Relaxed structures: AlLaO3

A uniaxial stress strained AlLaO3 along [110]. Positive strain is tensile. Indices refer to the conventional cell of the ordered crystal (Pm-3m). The atoms and the rest of the lattice relaxed, so that the only stress is the imposed one.

AlLaO3 (Pm-3m), unstable to distortion according to a learned potential, relaxed in r2SCAN+D3(BJ)-ATM+SOC (our DFT code):
{"group": "Pm-3m", "cell": {"a": 3.779}, "sites": [["Al", "1b", 0.5, 0.5, 0.5], ["La", "1a", 0, 0, 0], ["O", "3c", 0, 0.5, 0.5]]}

AlLaO3 (Pm-3m), +1% uniaxial strain along [110], relaxed in r2SCAN (our DFT code):
{"group": "Cmmm", "cell": {"a": 5.352, "b": 5.409, "c": 3.774}, "sites": [["Al", "2c", 0, 0.5, 0.5], ["La", "2a", 0, 0, 0], ["O", "2b", 0, 0.5, 0], ["O", "4f", 0.25, 0.25, 0.5]]}

AlLaO3 (Pm-3m), +1% uniaxial strain along [110], relaxed in PBEsol (VASP):
{"group": "Cmmm", "cell": {"a": 5.327, "b": 5.386, "c": 3.759}, "sites": [["Al", "2c", 0, 0.5, 0.5], ["La", "2a", 0, 0, 0], ["O", "2b", 0, 0.5, 0], ["O", "4f", 0.25, 0.25, 0.5]]}

AlLaO3 (Pm-3m), +1% uniaxial strain along [110], relaxed in LDA (Quantum ESPRESSO):
{"group": "Cmmm", "cell": {"a": 5.287, "b": 5.347, "c": 3.731}, "sites": [["Al", "2c", 0, 0.5, 0.5], ["La", "2a", 0, 0, 0], ["O", "2b", 0, 0.5, 0], ["O", "4f", 0.25, 0.25, 0.5]]}

AlLaO3 (Pm-3m), +1% uniaxial strain along [110], relaxed in r2SCAN+D3(BJ)-ATM+SOC (our DFT code):
{"group": "Cmmm", "cell": {"a": 5.34, "b": 5.398, "c": 3.766}, "sites": [["Al", "2c", 0, 0.5, 0.5], ["La", "2a", 0, 0, 0], ["O", "2b", 0, 0.5, 0], ["O", "4f", 0.25, 0.25, 0.5]]}

AlLaO3 (Pm-3m), +2% uniaxial strain along [110], relaxed in r2SCAN (our DFT code):
{"group": "Cmmm", "cell": {"a": 5.348, "b": 5.463, "c": 3.761}, "sites": [["Al", "2c", 0, 0.5, 0.5], ["La", "2a", 0, 0, 0], ["O", "2b", 0, 0.5, 0], ["O", "4f", 0.25, 0.25, 0.5]]}

AlLaO3 (Pm-3m), +2% uniaxial strain along [110], relaxed in PBEsol (VASP):
{"group": "Cmmm", "cell": {"a": 5.322, "b": 5.44, "c": 3.748}, "sites": [["Al", "2c", 0, 0.5, 0.5], ["La", "2a", 0, 0, 0], ["O", "2b", 0, 0.5, 0], ["O", "4f", 0.25, 0.25, 0.5]]}

AlLaO3 (Pm-3m), +2% uniaxial strain along [110], relaxed in LDA (Quantum ESPRESSO):
{"group": "Cmmm", "cell": {"a": 5.282, "b": 5.4, "c": 3.72}, "sites": [["Al", "2c", 0, 0.5, 0.5], ["La", "2a", 0, 0, 0], ["O", "2b", 0, 0.5, 0], ["O", "4f", 0.25, 0.25, 0.5]]}

AlLaO3 (Pm-3m), +2% uniaxial strain along [110], relaxed in r2SCAN+D3(BJ)-ATM+SOC (our DFT code):
{"group": "Cmmm", "cell": {"a": 5.337, "b": 5.451, "c": 3.753}, "sites": [["Al", "2c", 0, 0.5, 0.5], ["La", "2a", 0, 0, 0], ["O", "2b", 0, 0.5, 0], ["O", "4f", 0.25, 0.25, 0.5]]}

AlLaO3 (Pm-3m), +3% uniaxial strain along [110], relaxed in r2SCAN (our DFT code):
{"group": "Cmmm", "cell": {"a": 5.346, "b": 5.516, "c": 3.749}, "sites": [["Al", "2c", 0, 0.5, 0.5], ["La", "2a", 0, 0, 0], ["O", "2b", 0, 0.5, 0], ["O", "4f", 0.25, 0.25, 0.5]]}

AlLaO3 (Pm-3m), +3% uniaxial strain along [110], relaxed in LDA (Quantum ESPRESSO):
{"group": "Cmmm", "cell": {"a": 5.277, "b": 5.453, "c": 3.709}, "sites": [["Al", "2c", 0, 0.5, 0.5], ["La", "2a", 0, 0, 0], ["O", "2b", 0, 0.5, 0], ["O", "4f", 0.25, 0.25, 0.5]]}

AlLaO3 (Pm-3m), +3% uniaxial strain along [110], relaxed in r2SCAN+D3(BJ)-ATM+SOC (our DFT code):
{"group": "Cmmm", "cell": {"a": 5.334, "b": 5.505, "c": 3.741}, "sites": [["Al", "2c", 0, 0.5, 0.5], ["La", "2a", 0, 0, 0], ["O", "2b", 0, 0.5, 0], ["O", "4f", 0.25, 0.25, 0.5]]}

AlLaO3 (Pm-3m), +3% uniaxial strain along [110], other dimensions held, relaxed in r2SCAN (our DFT code):
{"group": "Cmmm", "cell": {"a": 5.356, "b": 5.516, "c": 3.787}, "sites": [["Al", "2c", 0, 0.5, 0.5], ["La", "2a", 0, 0, 0], ["O", "2b", 0, 0.5, 0], ["O", "4f", 0.25, 0.25, 0.5]]}

AlLaO3 (Pm-3m), +3% uniaxial strain along [110], other dimensions held, relaxed in LDA (Quantum ESPRESSO):
{"group": "Cmmm", "cell": {"a": 5.294, "b": 5.453, "c": 3.743}, "sites": [["Al", "2c", 0, 0.5, 0.5], ["La", "2a", 0, 0, 0], ["O", "2b", 0, 0.5, 0], ["O", "4f", 0.25, 0.25, 0.5]]}

AlLaO3 (Pm-3m), +3% uniaxial strain along [110], other dimensions held, relaxed in r2SCAN+D3(BJ)-ATM+SOC (our DFT code):
{"group": "Cmmm", "cell": {"a": 5.344, "b": 5.505, "c": 3.779}, "sites": [["Al", "2c", 0, 0.5, 0.5], ["La", "2a", 0, 0, 0], ["O", "2b", 0, 0.5, 0], ["O", "4f", 0.25, 0.25, 0.5]]}
